Ta5Mo3 (Im-3m)

The starting structure is a calculated one from the Alexandria database (agm003261880).

How was it computed?
r2SCAN: meta-GGA DFT (our DFT code), gave the structure
PBEsol: plane-wave DFT (our DFT code), relaxed for itself
MACE-MPA-0: machine-learned potential, relaxed for itself

Computing times, on virtual CPUs of a shared AMD EPYC server
Method | k-points | One run
r2SCAN (our DFT code) | 8×8×8 | 34 s on 1 CPU
PBEsol (our DFT code) | 8×8×8 | 19 s on 1 CPU
r2SCAN+rVV10 (VASP) | 8×8×8 | not given
r2SCAN-L (VASP) | 8×8×8 | not given
HSE06 (our DFT code) | 7×7×7 | 31 s on 8 CPUs
MACE-MPA-0 | n/a | under 1 s on 1 CPU
PBEsol+DMFT (w2dynamics) | 12×12×12 | not given
One run is the wall time to compute the 8-atom cell from scratch, at fixed geometry with those k-points, plus any analysis of its bands, orbitals and charges, which differs between methods. DMFT's k-points and times are for primitive cells, which can have fewer atoms, and one run covers its bands and all the iterations of its loop.

The resistivity is only the part that phonons cause in a perfect, ordered crystal, by the Boltzmann equation with harmonic phonons and no thermal expansion. In tests, half of 74 compounds measured 1.1 to 2 times r2SCAN's value, or 1.2 to 2.1 times PBEsol's, in part from their defects. A quarter measured more, carbides often several times as much, and a few about a third less than was computed. Spin-orbit coupling is left out, and can matter with Ta: in tests with Ta, W, Re, Ir and Pt, leaving it out put the resistivity 4 to 36% low. The density of states is a broadened average over interpolated bands, and can be 20% or more from the value at the Fermi level itself.

What does the calculation predict?
Property | r2SCAN | PBEsol | MACE-MPA-0
Formation energy (eV/atom) | −0.123 | −0.120 | −0.121
Volume per atom (Å³) | 16.99 | 16.64 | 17.17
Resistivity from phonons at 300 K (mean over directions), in μΩ cm | 12.73 | 10.46 | n/a
Bulk modulus (GPa) | n/a | 232 | 247
Density of states at E_F (states/eV per atom) | 0.97 | 0.97 | n/a
Highest phonon at Γ (cm⁻¹) | n/a | 223 | 197

It has no band gap in r2SCAN, and the states at the Fermi level are mainly Ta d and Mo d. It has none in HSE06 either. Dynamical mean-field theory (PBEsol+DMFT in w2dynamics; U = 3.2 eV and J = 0.53 eV on Mo d) describes the paramagnet at 600 K. Such results depend on U and J. The paramagnet is a Fermi liquid. It has a mass enhancement of 1.0 and no large unscreened d moment.

What is known of its stability?
At 0 K, r2SCAN finds no imaginary vibration in a supercell of 64 atoms.

Where are the atoms?
The crystal is cubic, Im-3m (No. 229), with a = 6.478 Å. Its sites are Mo 6b (0, 0, 1/2); Ta 2a (0, 0, 0), 8c (1/4, 1/4, 1/4).